Relaxed structures: Si2GeN4

In Si2GeN4, every N atom was replaced by P or As. Each began in the structure of Si2GeN4, and the atoms and the lattice relaxed within its symmetry.

Si2GeN4 (P21/m), relaxed in LAK (VASP):
{"group": "P2_1/m", "cell": {"a": 7.757, "b": 2.978, "c": 7.802, "beta": 119.69}, "sites": [["Ge", "2e", 0.2293, 0.25, 0.8256], ["N", "2e", 0.0459, 0.75, 0.3392], ["N", "2e", 0.3035, 0.75, 0.983], ["N", "2e", 0.3327, 0.25, 0.3006], ["N", "2e", 0.3385, 0.25, 0.6605], ["Si", "2e", 0.1826, 0.25, 0.4076], ["Si", "2e", 0.4062, 0.75, 0.2361]]}

Si2GeP4 (P21/m), unstable to distortion according to a learned potential, relaxed in PBE (VASP):
{"group": "P2_1/m", "cell": {"a": 9.788, "b": 3.727, "c": 9.931, "beta": 119.45}, "sites": [["Ge", "2e", 0.3928, 0.75, 0.2202], ["P", "2e", 0.0315, 0.75, 0.3736], ["P", "2e", 0.3305, 0.25, 0.6671], ["P", "2e", 0.3422, 0.75, 0.9604], ["P", "2e", 0.3828, 0.25, 0.3597], ["Si", "2e", 0.1787, 0.25, 0.4082], ["Si", "2e", 0.2202, 0.25, 0.8187]]}
